Relaxed structures from a DFT study of interstitial Ar in Cu2O (Pn-3m)

They can include metastable forms and reference structures, such as a clean host or a free molecule. Learned potentials proposed many of the starting structures, and made any amorphous part.

A periodic cell (1 Ar, 36 Cu and 18 O atoms), relaxed in r2SCAN:
55
Lattice="0 -4.2466 -8.4931 -8.4931 0 4.2466 -4.2466 8.4931 0" pbc="T T T"
O -3.271 1.219 -7.695
Cu -2.284 0.211 -6.515
Cu -4.351 2.086 -6.47
Cu -4.352 -2.101 -6.308
Cu -6.327 4.188 -6.336
O -1.235 -0.711 -5.33
O -9.264 3.244 -5.254
O -5.504 -1.138 -5.213
O -5.353 3.02 -5.231
Cu -7.114 -1.877 -4.389
Cu -10.495 2.181 -4.383
Cu -4.353 -0.009 -4.285
Cu -7.745 3.953 -4.294
Cu -1.935 -1.999 -4.225
Cu -8.672 0.058 -4.211
Cu -4.259 4.175 -4.249
Cu -6.346 1.9 -4.128
O -3.152 1.013 -3.292
Ar -9.536 5.356 -3.256
O -7.909 -3.118 -3.086
O -6.878 5.238 -3.12
O -7.49 0.921 -3.042
Cu -4.112 6.423 -2.254
Cu -2.028 0.006 -2.205
Cu -8.832 -1.902 -2.133
Cu -6.245 -0.035 -2.053
Cu -4.219 1.952 -2.119
Cu -8.547 2.117 -2.102
Cu -6.044 4.051 -2.05
Cu -11.268 4.043 -1.99
Cu -7.763 6.494 -1.938
O -9.681 3.273 -1.201
O -4.985 -1.053 -1.139
O -5.255 7.346 -1.149
O -5.25 2.875 -0.902
Cu -10.661 2.175 -0.086
Cu -8.582 4.225 -0.053
Cu -10.382 6.454 -0.089
Cu -0.235 0.013 0.009
Cu -2.238 2.218 0.009
Cu -4.271 4.163 -0.021
Cu -6.241 6.298 0.032
Cu -4.116 0.033 0.072
Cu -8.575 0.149 0.065
Cu -6.403 1.946 0.178
O -11.626 5.426 0.798
O -7.42 5.229 0.99
O -3.152 1.131 1.202
O -7.485 0.973 1.298
Cu -10.656 4.361 1.938
Cu -8.657 2.137 2.148
Cu -6.454 4.182 2.145
Cu -8.4 6.349 2.083
Cu -6.227 -0.049 2.204
O -9.743 3.297 3.115

A periodic cell (1 Ar, 36 Cu and 18 O atoms), relaxed in r2SCAN:
55
Lattice="0 -4.2466 -8.4931 -8.4931 0 4.2466 -4.2466 8.4931 0" pbc="T T T"
O -3.379 1.2 -7.101
Cu -4.199 -2.024 -6.512
Cu -6.417 4.533 -6.506
Cu -4.45 2.375 -6.231
Cu -2.675 0.062 -5.651
O -5.378 -1.186 -5.356
O -9.647 2.91 -5.282
O -5.527 3.501 -5.274
O -1.216 -1.058 -4.894
Cu -7.85 0.093 -4.856
Cu -6.392 2.259 -4.253
Cu -6.423 -2.138 -4.158
Cu -2.145 2.125 -4.246
Cu -8.692 4.073 -4.226
Cu -8.481 -4.101 -4.103
Cu -4.487 -0.114 -4.095
Cu -10.895 2.258 -4.053
Cu -4.332 4.341 -4.137
Cu -2.345 -2.159 -4.005
Ar -9.657 -0.347 -3.243
O -3.257 1.015 -3.227
O -7.292 1.059 -3.229
O -7.702 5.174 -3.134
O -7.508 -3.021 -2.947
Cu -2.112 0.005 -2.165
Cu -8.305 2.199 -2.161
Cu -4.141 2.251 -2.18
Cu -6.256 0.049 -2.106
Cu -10.649 4.261 -2.069
Cu -6.432 4.278 -2.132
Cu -8.635 6.347 -2.067
Cu -4.142 6.402 -1.98
Cu -8.503 -2.185 -1.589
O -9.537 3.119 -1.117
O -5.128 3.422 -1.147
O -5.203 7.586 -1.042
O -5.292 -1.012 -0.946
Cu -1.948 1.99 -0.614
Cu -4.137 0.121 -0.052
Cu -6.103 2.208 -0.145
Cu -8.45 4.261 -0.133
Cu -6.317 6.521 -0.033
Cu -8.389 -0.059 0.125
Cu -4.317 4.495 0.118
Cu -10.616 6.378 0.082
O -7.03 0.956 0.846
O -3.058 1.366 0.793
O -7.351 5.338 0.914
O -11.654 5.289 1.172
Cu -8.147 2.045 1.787
Cu -10.397 4.16 1.879
Cu -6.232 4.183 1.887
Cu -6.201 -0.149 2.059
Cu -8.487 6.26 2.065
O -9.182 3.135 2.776

A periodic cell (1 Ar, 36 Cu and 18 O atoms), relaxed in r2SCAN:
55
Lattice="0 -4.2466 -8.4931 -8.4931 0 4.2466 -4.2466 8.4931 0" pbc="T T T"
O -3.386 1.133 -7.342
Cu -2.216 0.003 -6.455
Cu -4.302 -2.052 -6.445
Cu -4.574 2.179 -6.369
Cu -6.47 4.41 -6.372
O -1.014 -1.014 -5.474
O -5.48 -1.096 -5.406
O -9.562 3.154 -5.206
O -5.481 3.372 -5.25
Cu -8.457 -0.158 -4.467
Cu -2.279 -1.923 -4.423
Cu -6.377 2.056 -4.351
Cu -4.303 -0.168 -4.327
Cu -8.429 4.268 -4.265
Cu -6.302 -2.217 -4.187
Ar -2.933 3.403 -4.163
Cu -4.855 4.904 -4.161
Cu -10.733 2.18 -4.13
Cu -12.545 4.328 -3.92
O -7.186 0.682 -3.427
O -3.178 0.803 -3.26
O -7.361 5.379 -3.234
O -11.316 5.218 -2.877
Cu -8.148 1.737 -2.293
Cu -10.037 3.998 -2.249
Cu -6.343 4.223 -2.177
Cu -6.207 -0.241 -2.146
Cu -4.278 1.779 -2.081
Cu -8.305 -2.171 -2.036
Cu -2.14 0.051 -1.969
Cu -8.44 6.23 -2.006
Cu -4.383 6.739 -1.772
O -9.165 2.72 -1.17
O -5.218 3.13 -1.186
O -5.246 -1.225 -0.902
O -5.389 7.761 -0.643
Cu -2.177 2.268 -0.185
Cu -8.26 3.998 -0.183
Cu -8.241 -0.096 -0.14
Cu -10.114 1.377 -0.053
Cu -4.206 0.014 0.002
Cu -6.247 2.091 -0.04
Cu -4.281 4.25 -0.028
Cu -6.491 6.503 0.138
Cu -10.74 6.552 0.246
O -3.175 1.223 0.963
O -7.608 5.295 0.96
O -7.333 1.052 1.059
O -11.999 5.701 1.287
Cu -8.521 2.175 1.954
Cu -6.505 4.249 2.01
Cu -8.641 6.322 2.103
Cu -6.33 0.044 2.237
Cu -10.798 4.715 2.386
O -9.675 3.292 2.9

A periodic cell (1 Ar, 80 Cu and 40 O atoms), relaxed in r2SCAN:
121
Lattice="4.2466 8.4931 8.4931 8.4931 -4.2466 8.4931 4.2466 8.4931 -8.4931" pbc="T T T"
Cu 5.724 8.383 -6.256
Cu 6.32 6.447 -4.382
Cu 6.554 10.642 -4.409
O 5.37 9.618 -3.421
O 5.267 5.392 -3.297
Cu 6.362 8.572 -2.278
Cu 6.313 4.31 -2.232
Cu 8.553 10.579 -2.242
Cu 4.187 6.336 -2.146
Cu 8.391 6.407 -2.134
Cu 6.476 12.709 -2.142
O 7.314 7.503 -1.125
O 7.556 11.635 -1.111
O 3.013 3.139 -1.009
Cu 1.42 2.426 -0.136
Cu 4.176 4.214 -0.057
Cu 12.481 4.261 -0.053
Cu 6.314 6.358 -0.088
Cu 8.413 8.536 -0.072
Cu 6.436 10.587 -0.089
Cu 8.568 12.781 -0.088
Cu 8.443 4.308 -0.048
Cu 10.46 6.42 -0.009
Cu 4.246 8.383 -0.01
Ar 3.239 1.086 0.892
O 5.376 9.481 0.933
O 9.556 13.935 0.945
O 5.366 5.192 0.969
O 9.472 9.621 0.973
O 9.462 5.329 1.091
Cu 4.335 6.274 2.05
Cu 10.577 12.849 2.032
Cu 8.647 2.143 2.113
Cu 2.226 4.204 2.108
Cu 10.508 4.231 2.149
Cu 6.527 4.256 2.072
Cu 6.431 8.506 2.087
Cu 10.505 8.64 2.132
Cu 8.434 10.624 2.115
Cu 8.418 14.876 2.067
Cu 8.481 6.444 2.169
Cu 12.388 6.506 2.186
Cu 6.416 12.697 2.152
Cu 5.011 2.25 2.256
O 3.047 -0.957 2.994
O 3.44 3.113 2.988
O 11.571 11.746 3.122
O 11.584 3.147 3.191
O 7.604 3.226 3.187
O 7.5 7.563 3.251
O 11.531 7.669 3.308
O 7.377 11.595 3.265
Cu 4.18 -0.004 4.102
Cu 4.394 4.198 4.12
Cu 6.533 2.137 4.241
Cu 12.664 4.256 4.208
Cu 6.456 6.414 4.24
Cu 8.442 12.74 4.234
Cu 12.63 12.775 4.216
Cu 10.57 2.077 4.273
Cu 8.608 4.279 4.292
Cu 4.325 8.404 4.305
Cu 12.746 8.612 4.305
Cu 10.586 10.702 4.288
Cu 8.532 -0.136 4.351
Cu 10.614 6.47 4.359
Cu 8.547 8.609 4.361
Cu 6.345 10.53 4.37
O 5.318 1.044 5.118
O 5.421 5.255 5.225
O 13.929 9.574 5.319
O 9.486 1.067 5.353
O 9.668 5.29 5.395
O 13.679 13.768 5.353
O 5.286 9.476 5.46
O 9.63 9.637 5.452
Cu 12.87 6.368 6.246
Cu 6.29 0.013 6.274
Cu 6.463 4.246 6.349
Cu 4.342 6.304 6.279
Cu 12.817 10.669 6.302
Cu 14.815 12.683 6.317
Cu 8.365 -2.152 6.398
Cu 10.532 -0.009 6.405
Cu 8.468 2.15 6.425
Cu 10.669 4.176 6.45
Cu 8.628 6.382 6.435
Cu 6.501 8.442 6.406
Cu 10.781 8.501 6.382
Cu 8.426 10.694 6.388
O 15.935 11.582 7.278
O 11.706 11.778 7.27
O 7.282 -1.014 7.415
O 11.841 7.338 7.401
O 11.625 3.035 7.521
O 7.49 3.26 7.513
O 7.678 7.515 7.501
Cu 6.508 6.428 8.429
Cu 9.29 8.18 8.389
Cu 12.921 8.406 8.449
Cu 14.931 10.55 8.421
Cu 10.945 10.591 8.436
Cu 6.353 2.195 8.486
Cu 10.828 6.239 8.523
Cu 8.301 0.057 8.556
Cu 10.54 2.017 8.608
Cu 8.565 4.289 8.598
O 13.906 9.52 9.54
O 9.063 -3.09 9.579
O 10.144 9.453 9.603
O 9.466 0.973 9.683
O 9.653 5.336 9.655
Cu 12.848 6.194 10.612
Cu 8.463 6.404 10.599
Cu 8.443 2.144 10.664
Cu 10.694 4.203 10.661
Cu 10.99 8.304 10.713
O 11.824 3.124 11.633
O 11.851 7.14 11.831
Cu 10.748 2.084 12.7
Cu 10.609 6.233 12.823

A periodic cell (1 Ar, 36 Cu and 18 O atoms), relaxed in r2SCAN:
55
Lattice="0 -4.2466 -8.4931 -8.4931 0 4.2466 -4.2466 8.4931 0" pbc="T T T"
O -3.413 1.074 -7.573
Cu -2.315 -0.048 -6.627
Cu -4.282 2.235 -6.416
Cu -6.377 4.35 -6.36
Cu -4.204 -2.077 -6.279
Cu -6.181 0.647 -5.931
O -1.252 -1.21 -5.693
O -5.288 -0.966 -5.255
O -5.248 3.345 -5.276
O -9.601 3.374 -5.038
Cu -2.126 -2.146 -4.358
Cu -8.506 -0.113 -4.324
Cu -4.143 0.05 -4.279
Cu -6.269 -2.117 -4.196
Cu -10.705 2.186 -4.165
Cu -6.388 2.329 -4.178
Cu -4.085 4.262 -4.193
Cu -8.391 4.382 -4.07
O -7.325 -3.315 -3.252
O -7.546 1.122 -3.325
O -3.018 1.114 -3.312
O -7.194 5.352 -3.045
Cu -6.518 -0.114 -2.376
Cu -8.5 -2.235 -2.339
Cu -2.154 -0.129 -2.239
Cu -4.157 2.031 -2.201
Cu -4.149 -2.087 -2.113
Cu -8.437 2.216 -2.124
Cu -6.198 4.098 -2.128
Cu -10.473 4.267 -2.076
Cu -4.183 6.179 -2.072
O -5.407 -1.067 -1.221
O -5.3 7.331 -1.163
O -5.34 2.846 -1.077
O -9.303 3.366 -0.961
Cu -6.432 1.36 -0.445
Cu -8.646 -0.353 -0.271
Cu -4.261 4.062 -0.164
Cu -4.316 -0.041 -0.095
Cu -10.612 6.346 -0.052
Cu -4.201 8.373 -0.063
Cu -2.174 2.005 -0.046
Cu -10.432 2.251 -0.029
Cu -8.572 4.86 -0.021
Cu -6.408 6.583 0.071
O -7.579 0.505 0.898
O -3.315 1.038 1.049
Ar -7.048 3.112 1.138
O -11.467 5.232 1.157
O -7.433 5.702 1.275
Cu -6.462 -0.214 2.142
Cu -8.703 1.445 2.146
Cu -10.462 4.047 2.149
Cu -8.507 6.673 2.344
O -9.429 2.888 3.142

A periodic cell (1 Ar, 36 Cu and 18 O atoms), relaxed in r2SCAN:
55
Lattice="0 -4.2466 -8.4931 -8.4931 0 4.2466 -4.2466 8.4931 0" pbc="T T T"
O -3.053 0.896 -7.455
Cu -2.366 -0.59 -6.518
Cu -4.094 2.044 -6.465
Cu -6.372 4.123 -6.535
Cu -4.264 -2.305 -6.411
Cu -6.22 -0.097 -6.279
O -5.101 3.254 -5.504
O -1.251 -1.557 -5.324
O -9.556 3.193 -5.332
O -5.097 -1.119 -5.247
Cu -6.187 2.243 -4.435
Cu -6.334 -2.098 -4.304
Cu -8.334 0.089 -4.335
Cu -10.558 2.05 -4.269
Cu -8.564 4.425 -4.338
Cu -4.123 0.1 -4.245
Cu -4.153 4.233 -4.241
Cu -2.232 -2.436 -4.12
O -7.507 -3.204 -3.424
O -7.378 1.366 -3.385
O -3.052 1.236 -3.254
O -7.566 5.233 -2.934
Cu -8.374 2.827 -2.561
Cu -6.344 0.171 -2.403
Cu -8.631 -2.393 -2.231
Cu -2.171 0 -2.196
Cu -10.685 4.411 -2.229
Cu -4.422 -2.063 -2.074
Cu -4.231 2.086 -2.109
Cu -4.314 6.126 -1.96
Cu -6.365 4.226 -1.913
O -5.649 -1.027 -1.176
Ar -9.066 0.951 -1.248
O -9.538 3.547 -1.13
O -5.47 7.318 -1.125
O -5.332 3.025 -0.949
Cu -4.457 -0.084 -0.134
Cu -0.114 -0.084 -0.13
Cu -2.112 1.98 -0.026
Cu -4.221 4.138 0.017
Cu -10.741 6.326 0.023
Cu -6.41 6.275 0.047
Cu -10.638 2.606 0.091
Cu -8.465 4.39 0.069
Cu -6.366 1.945 0.159
Cu -8.616 -0.806 0.451
O -3.288 0.871 0.915
O -7.586 0.84 1.035
O -11.61 5.192 1.22
O -7.334 5.229 1.237
Cu -6.456 -0.106 2.1
Cu -8.476 1.989 2.162
Cu -10.456 4.165 2.227
Cu -8.46 6.339 2.175
O -9.415 3.089 3.308

A periodic cell (1 Ar, 36 Cu and 18 O atoms), relaxed in HSE06:
55
Lattice="0 -4.2466 -8.4931 -8.4931 0 4.2466 -4.2466 8.4931 0" pbc="T T T"
O -3.267 1.216 -7.653
Cu -2.269 0.209 -6.486
Cu -4.35 2.089 -6.444
Cu -6.317 4.203 -6.351
Cu -4.325 -2.094 -6.301
O -1.224 -0.727 -5.312
O -9.29 3.218 -5.278
O -5.488 -1.105 -5.25
O -5.358 3.042 -5.237
Cu -7.071 -1.879 -4.384
Cu -10.518 2.196 -4.36
Cu -4.324 -0.031 -4.287
Cu -2.162 2.155 -4.322
Cu -7.784 3.966 -4.309
Cu -1.96 -2.014 -4.234
Cu -8.65 0.074 -4.22
Cu -4.292 4.197 -4.233
Cu -6.339 1.912 -4.144
O -3.159 1.011 -3.283
Ar -9.539 5.351 -3.293
O -7.912 -3.113 -3.097
O -7.475 0.939 -3.057
O -6.895 5.231 -3.116
Cu -2.044 0.016 -2.19
Cu -4.141 6.402 -2.235
Cu -8.798 -1.911 -2.097
Cu -6.264 -0.057 -2.065
Cu -4.199 1.966 -2.111
Cu -8.545 2.119 -2.107
Cu -11.233 4.091 -1.977
Cu -6.077 4.057 -2.024
Cu -7.818 6.479 -1.944
O -9.684 3.248 -1.185
O -5.022 -1.057 -1.117
O -5.276 7.355 -1.145
O -5.233 2.894 -0.906
Cu -8.561 4.218 -0.088
Cu -10.436 6.432 -0.107
Cu -0.216 0.01 -0.005
Cu -2.213 2.21 0.016
Cu -4.247 4.172 -0.023
Cu -6.262 6.296 0.016
Cu -4.126 0.035 0.066
Cu -8.538 0.119 0.06
Cu -6.392 1.96 0.16
O -11.632 5.4 0.841
O -7.434 5.233 0.972
O -3.154 1.127 1.188
O -7.474 0.988 1.277
Cu -10.662 4.338 1.975
Cu -8.642 2.143 2.135
Cu -6.439 4.197 2.104
Cu -8.408 6.338 2.074
Cu -6.243 -0.04 2.207
O -9.706 3.288 3.13

A periodic cell (1 Ar, 36 Cu and 18 O atoms), relaxed in DD-RSH-CAM:
55
Lattice="0 -4.2466 -8.4931 -8.4931 0 4.2466 -4.2466 8.4931 0" pbc="T T T"
O -3.244 1.209 -7.595
Cu -2.24 0.193 -6.445
Cu -4.34 2.097 -6.421
Cu -6.324 4.221 -6.365
Cu -4.307 -2.095 -6.307
O -5.463 -1.085 -5.275
O -1.19 -0.763 -5.293
O -5.365 3.07 -5.251
O -9.327 3.193 -5.299
Cu -7.055 -1.866 -4.398
Cu -4.31 -0.036 -4.286
Cu -2.156 2.132 -4.31
Cu -10.535 2.197 -4.337
Cu -7.802 3.96 -4.343
Cu -1.963 -2.032 -4.23
Cu -8.628 0.082 -4.227
Cu -6.338 1.934 -4.168
Cu -4.31 4.214 -4.229
O -3.17 1.011 -3.268
Ar -9.542 5.339 -3.324
O -7.912 -3.12 -3.114
O -7.462 0.961 -3.078
O -6.917 5.226 -3.12
Cu -2.067 0.011 -2.182
Cu -4.165 6.387 -2.217
Cu -8.774 -1.937 -2.086
Cu -6.289 -0.057 -2.068
Cu -4.192 1.986 -2.103
Cu -8.538 2.118 -2.11
Cu -11.217 4.115 -1.956
Cu -6.087 4.081 -2.018
Cu -7.857 6.474 -1.936
O -9.681 3.225 -1.169
O -5.078 -1.065 -1.102
O -5.299 7.361 -1.144
O -5.211 2.94 -0.914
Cu -8.552 4.21 -0.099
Cu -10.485 6.412 -0.102
Cu -0.217 0.006 -0.016
Cu -2.195 2.2 0.014
Cu -4.219 4.197 -0.011
Cu -6.28 6.299 0.006
Cu -4.16 0.031 0.055
Cu -8.509 0.103 0.063
Cu -6.37 1.994 0.142
O -11.64 5.373 0.883
O -7.438 5.233 0.964
O -3.167 1.119 1.161
O -7.453 1.014 1.25
Cu -10.654 4.319 2.008
Cu -8.619 2.148 2.123
Cu -6.42 4.208 2.081
Cu -8.427 6.324 2.062
Cu -6.263 -0.037 2.203
O -9.67 3.275 3.142

A periodic cell (36 Cu and 18 O atoms), relaxed in DD-RSH-CAM:
54
Lattice="0 -4.2466 -8.4931 -8.4931 0 4.2466 -4.2466 8.4931 0" pbc="T T T"
O -3.2 1.083 -7.472
Cu -4.242 -2.129 -6.372
Cu -2.144 0.026 -6.399
Cu -4.256 2.128 -6.39
Cu -6.369 4.244 -6.365
O -5.31 -1.076 -5.309
O -1.086 -1.036 -5.333
O -9.524 3.192 -5.322
O -5.317 3.168 -5.307
Cu -2.12 -2.113 -4.258
Cu -8.502 -0.001 -4.259
Cu -4.241 -0.005 -4.259
Cu -10.613 2.139 -4.278
Cu -8.453 4.242 -4.255
Cu -4.247 4.248 -4.267
Cu -6.39 -2.117 -4.248
Cu -6.377 2.106 -4.242
O -7.454 -3.167 -3.179
O -7.439 1.043 -3.179
O -3.168 1.062 -3.21
O -7.397 5.305 -3.185
Cu -8.507 -2.1 -2.127
Cu -6.356 -0.008 -2.126
Cu -2.112 0 -2.142
Cu -8.499 2.121 -2.135
Cu -4.238 2.105 -2.137
Cu -6.359 4.222 -2.12
Cu -10.631 4.261 -2.132
Cu -8.451 6.371 -2.123
Cu -4.247 6.382 -2.144
O -5.276 -1.057 -1.077
O -5.311 3.147 -1.068
O -9.555 3.201 -1.09
O -5.302 7.435 -1.07
Cu -8.512 0.009 -0.006
Cu -4.219 0.006 -0.009
Cu -10.612 2.133 -0.029
Cu -6.38 2.104 0.005
Cu -2.127 2.14 -0.015
Cu -8.489 4.25 -0.017
Cu -4.256 4.239 -0.024
Cu -10.603 6.385 -0.028
Cu -6.362 6.364 -0.014
O -11.683 5.332 1.026
O -7.443 1.051 1.074
O -3.167 1.071 1.061
O -7.419 5.3 1.052
Cu -6.353 0.005 2.121
Cu -8.503 2.129 2.119
Cu -6.367 4.232 2.118
Cu -10.63 4.266 2.091
Cu -8.47 6.374 2.111
O -9.573 3.205 3.157
Cu -8.492 0.007 4.241
